Trigonal Sc5C from first principles

The starting structure is a calculated one, made by putting other elements into a structure from the Materials Project or the Crystallography Open Database and relaxing it with the learned potential PET-OMat.

Method
The geometry is from PBEsol (420 eV cutoff) under symmetry constraints. Values from the hybrid HSE06 and the machine-learned potential PET-OMAD-S follow a separate relaxation.

Computing times, on virtual CPUs of a shared AMD EPYC server
Method | k-points | One run
PBEsol | 12×12×12 | 77 s on 1 CPU
r2SCAN | 12×12×12 | 78 s on 1 CPU
HSE06 | 10×10×10 | 55 s on 12 CPUs
PET-OMAD-S | n/a | under 1 s on 1 CPU
One run is the wall time to compute the 6-atom cell from scratch, at fixed geometry with those k-points, plus any analysis of its bands, orbitals and charges, which differs between methods.

The formation energy's elemental references include diamond-cubic C. HSE06 tends to make a metal's bands too wide and its moments too large, so a GGA is often nearer to measurement. The density of states is a broadened average over interpolated bands, and can be 20% or more from the value at the Fermi level itself.

Properties
Property | Method and value
Formation energy (eV/atom) | PBEsol gives −0.212, HSE06 gives −0.265, PET-OMAD-S gives −0.207
Volume per atom (Å³) | PBEsol gives 20.66, HSE06 gives 21.62, PET-OMAD-S gives 20.61
Bulk modulus (GPa) | PBEsol gives 66, PET-OMAD-S gives 58
Density of states at E_F (states/eV per atom) | PBEsol gives 1.37, HSE06 gives 1.02
Shear modulus (GPa) | PBEsol gives 32, PET-OMAD-S gives 31
Debye temperature from elasticity (K) | PBEsol gives 385, PET-OMAD-S gives 378

It has no band gap in PBEsol, and the states at the Fermi level are mainly Sc d. It has none in HSE06 either.

Stability
At 0 K, PBEsol finds no imaginary vibration at the zone centre.

Structure
data_Sc5C
_symmetry_space_group_name_H-M 'R-3m'
_symmetry_Int_Tables_number 166
_cell_length_a 3.256
_cell_length_b 3.256
_cell_length_c 40.498
_cell_angle_alpha 90
_cell_angle_beta 90
_cell_angle_gamma 120
loop_
_atom_site_label
_atom_site_fract_x
_atom_site_fract_y
_atom_site_fract_z
C1 0 0 0.5
Sc1 0 0 0
Sc2 0 0 0.197
Sc3 0 0 0.3976